Relaxed structures: CuInSe2

The amount of Pb in CuInSe2 was varied, by putting it in place of one Cu atom in cells of 32 and 16 atoms. In each cell the atoms and the lattice relaxed.

Pb substituting for Cu in CuInSe2 (I-42d), 12.5% Pb, relaxed in PBE (VASP):
{"group": "I-4", "cell": {"a": 8.438, "c": 24.047}, "sites": [["Cu", "2b", 0, 0, 0.5], ["Cu", "2c", 0, 0.5, 0.25], ["Cu", "2d", 0, 0.5, 0.75], ["Cu", "8g", 0.233, 0.7539, 0.6293], ["In", "4e", 0, 0, 0.2447], ["In", "4f", 0, 0.5, 0.5023], ["In", "8g", 0.2382, 0.2415, 0.6297], ["Pb", "2a", 0, 0, 0], ["Se", "8g", 0.0135, 0.2702, 0.813], ["Se", "8g", 0.0142, 0.7714, 0.5628], ["Se", "8g", 0.0163, 0.7289, 0.0758], ["Se", "8g", 0.0176, 0.2588, 0.3076]]}

Pb substituting for Cu in CuInSe2 (I-42d), 25% Pb, relaxed in PBE (VASP):
16
Lattice="3.0025 -3.0195 -6.1194 -3.0025 3.0195 -6.1194 6.0869 6.1211 0" pbc="T T T"
Se 1.541 1.796 -10.483
Se 4.546 4.325 -10.483
Se -1.316 1.472 -7.966
Se 7.402 4.649 -7.966
Se 4.57 1.744 -7.577
Se 1.517 4.377 -7.577
Cu 3.043 3.061 -6.108
In 0 0 -6.041
Se 1.76 1.604 -4.61
Se 4.327 4.517 -4.61
In 5.918 3.008 -3.067
In 0.168 3.113 -3.067
Cu 2.999 0.213 -3.032
Cu 3.088 5.909 -3.032
Pb 0 0 -0.029
In 3.043 3.061 -0.024
